Relaxed structures: YAlO3

In YAlO3, a fraction x of the Al atoms was replaced by Ga. Every composition used one cell of 10 atoms with 2 of these sites, and the atoms and the lattice relaxed.

Y2AlGaO6 (R-3), relaxed in PBEsol (VASP):
{"group": "R-3", "cell": {"a": 5.346, "c": 12.72}, "sites": [["Al", "3a", 0, 0, 0], ["Ga", "3b", 0, 0, 0.5], ["O", "18f", 0.0097, 0.5906, 0.7498], ["Y", "6c", 0, 0, 0.2464]]}

YGaO3 (R-3c), unstable to distortion according to a learned potential, relaxed in PBEsol (VASP):
{"group": "R-3c", "cell": {"a": 5.43, "c": 12.841}, "sites": [["Ga", "6b", 0, 0, 0], ["O", "18e", 0, 0.4058, 0.25], ["Y", "6a", 0, 0, 0.25]]}
